Relaxed structures: Mg4SSe3

In Mg4SSe3, every Mg atom was replaced by Co or Zn. Each began in the structure of Mg4SSe3, and the atoms and the lattice relaxed within its symmetry.

Mg4SSe3 (Pmn21), relaxed in r2SCAN (VASP):
{"group": "Pmn2_1", "cell": {"a": 8.333, "b": 7.216, "c": 6.714}, "sites": [["Mg", "2a", 0, 0.1698, 0.5185], ["Mg", "2a", 0, 0.8458, 0.0008], ["Mg", "4b", 0.243, 0.3289, 0.0004], ["S", "2a", 0, 0.1685, 0.8845], ["Se", "2a", 0, 0.8372, 0.3845], ["Se", "4b", 0.2493, 0.6679, 0.884]]}

Mg4SSe3 (Pmn21), relaxed in PBEsol (VASP):
{"group": "Pmn2_1", "cell": {"a": 8.341, "b": 7.222, "c": 6.689}, "sites": [["Mg", "2a", 0, 0.1699, 0.5183], ["Mg", "2a", 0, 0.8462, 0.0001], ["Mg", "4b", 0.2428, 0.3287, 0.9996], ["S", "2a", 0, 0.1686, 0.885], ["Se", "2a", 0, 0.8371, 0.3852], ["Se", "4b", 0.2491, 0.6679, 0.8846]]}

Mg4SSe3 (Pmn21), relaxed in LDA (SIESTA):
{"group": "Pmn2_1", "cell": {"a": 8.334, "b": 7.215, "c": 6.669}, "sites": [["Mg", "2a", 0, 0.17, 0.5179], ["Mg", "2a", 0, 0.8462, 0.9999], ["Mg", "4b", 0.2429, 0.3289, 0.9994], ["S", "2a", 0, 0.1688, 0.8853], ["Se", "2a", 0, 0.8371, 0.3855], ["Se", "4b", 0.2491, 0.668, 0.8848]]}

Co4SSe3 (Pmn21), unstable to distortion according to a learned potential, relaxed in PBEsol (VASP):
{"group": "Pmn2_1", "cell": {"a": 6.817, "b": 5.998, "c": 5.925}, "sites": [["Co", "2a", 0, 0.1598, 0.4353], ["Co", "2a", 0, 0.8977, 0.041], ["Co", "4b", 0.1953, 0.2954, 0.04], ["S", "2a", 0, 0.1611, 0.7973], ["Se", "2a", 0, 0.793, 0.402], ["Se", "4b", 0.2219, 0.6496, 0.9007]]}

Co4SSe3 (Pmn21), unstable to distortion according to a learned potential, relaxed in LDA (SIESTA):
{"group": "Pmn2_1", "cell": {"a": 6.827, "b": 6.008, "c": 5.867}, "sites": [["Co", "2a", 0, 0.1604, 0.4264], ["Co", "2a", 0, 0.9051, 0.042], ["Co", "4b", 0.1898, 0.293, 0.0415], ["S", "2a", 0, 0.1603, 0.792], ["Se", "2a", 0, 0.7908, 0.4054], ["Se", "4b", 0.2196, 0.6492, 0.9041]]}

Zn4SSe3 (Pmn21), relaxed in r2SCAN (VASP):
{"group": "Pmn2_1", "cell": {"a": 7.898, "b": 6.843, "c": 6.485}, "sites": [["S", "2a", 0, 0.1669, 0.8818], ["Se", "2a", 0, 0.8382, 0.3818], ["Se", "4b", 0.2493, 0.6663, 0.8816], ["Zn", "2a", 0, 0.1711, 0.5204], ["Zn", "2a", 0, 0.8446, 0.0034], ["Zn", "4b", 0.2424, 0.3267, 0.0033]]}

Zn4SSe3 (Pmn21), relaxed in PBEsol (VASP):
{"group": "Pmn2_1", "cell": {"a": 7.86, "b": 6.806, "c": 6.455}, "sites": [["S", "2a", 0, 0.1684, 0.8818], ["Se", "2a", 0, 0.8366, 0.3818], ["Se", "4b", 0.2493, 0.668, 0.8814], ["Zn", "2a", 0, 0.1694, 0.521], ["Zn", "2a", 0, 0.8467, 0.0035], ["Zn", "4b", 0.2421, 0.3287, 0.0031]]}

Zn4SSe3 (Pmn21), relaxed in LDA (SIESTA):
{"group": "Pmn2_1", "cell": {"a": 7.843, "b": 6.789, "c": 6.442}, "sites": [["S", "2a", 0, 0.1684, 0.8817], ["Se", "2a", 0, 0.8369, 0.3818], ["Se", "4b", 0.2491, 0.6678, 0.8814], ["Zn", "2a", 0, 0.1701, 0.5215], ["Zn", "2a", 0, 0.8473, 0.0032], ["Zn", "4b", 0.2417, 0.3281, 0.003]]}
